Relaxed structures: GaAl4Sb5

Films of GaAl4Sb5 with (100) faces were cut to different thicknesses. Each has the bulk's composition, and bare surfaces. Indices refer to the conventional cell of the ordered crystal (Imm2). On the cubic axes of the simpler crystal in which Al and Ga aren't told apart, (100) is of the type {110}. The in-plane lattice was held at the bulk's, and all atoms relaxed.

The (100) surface of GaAl4Sb5 (Imm2), 4.3 Å film, relaxed in r2SCAN:
20
Lattice="21.7896 0 0 0 6.1603 0 0 0 15.1735" pbc="T T F"
Sb 0 4.385 6.23
Sb 4.362 4.372 6.225
Sb 8.726 4.371 6.229
Sb 13.064 4.371 6.229
Sb 17.427 4.372 6.225
Al 2.18 3.322 7.303
Al 6.543 3.327 7.317
Ga 10.895 3.314 7.3
Al 15.247 3.327 7.317
Al 19.61 3.322 7.303
Ga 0 0.234 7.873
Al 4.352 0.247 7.856
Al 8.715 0.242 7.871
Al 13.075 0.242 7.871
Al 17.438 0.247 7.856
Sb 2.169 1.291 8.944
Sb 6.532 1.292 8.948
Sb 10.895 1.304 8.943
Sb 15.257 1.292 8.948
Sb 19.62 1.291 8.944

The (100) surface of GaAl4Sb5 (Imm2), 4.3 Å film, relaxed in PBEsol:
20
Lattice="21.7406 0 0 0 6.1322 0 0 0 15.1735" pbc="T T F"
Sb 4.352 4.341 6.212
Sb 8.705 4.339 6.214
Sb 13.035 4.339 6.214
Sb 17.389 4.341 6.212
Sb 0 4.357 6.226
Al 2.176 3.319 7.331
Al 6.528 3.324 7.341
Ga 10.87 3.306 7.312
Al 15.213 3.324 7.341
Al 19.564 3.319 7.331
Al 4.342 0.258 7.832
Al 8.694 0.252 7.842
Al 13.047 0.252 7.842
Al 17.398 0.258 7.832
Ga 0 0.24 7.862
Sb 10.87 1.291 8.947
Sb 2.165 1.272 8.96
Sb 6.518 1.274 8.961
Sb 15.222 1.274 8.961
Sb 19.576 1.272 8.96

The (100) surface of GaAl4Sb5 (Imm2), 6.5 Å film, relaxed in r2SCAN:
30
Lattice="21.7896 0 0 0 6.1603 0 0 0 17.3465" pbc="T T F"
Sb 4.359 4.646 6.242
Sb 8.727 4.634 6.243
Sb 13.062 4.634 6.243
Sb 17.43 4.646 6.242
Sb 0 4.672 6.241
Al 2.173 3.326 6.935
Ga 10.895 3.307 6.944
Al 19.617 3.326 6.935
Al 6.539 3.322 6.951
Al 15.251 3.322 6.951
Sb 2.172 1.305 8.674
Sb 6.529 1.289 8.673
Sb 10.895 1.291 8.673
Sb 15.261 1.289 8.673
Sb 19.618 1.305 8.674
Ga 0 5.867 8.674
Al 4.347 5.851 8.674
Al 8.713 5.853 8.673
Al 13.077 5.853 8.673
Al 17.443 5.851 8.674
Al 2.173 3.326 10.411
Al 6.538 3.323 10.395
Ga 10.895 3.308 10.402
Al 15.251 3.323 10.395
Al 19.617 3.326 10.411
Sb 4.36 4.646 11.105
Sb 8.727 4.634 11.103
Sb 13.063 4.634 11.103
Sb 17.43 4.646 11.105
Sb 0 4.672 11.106
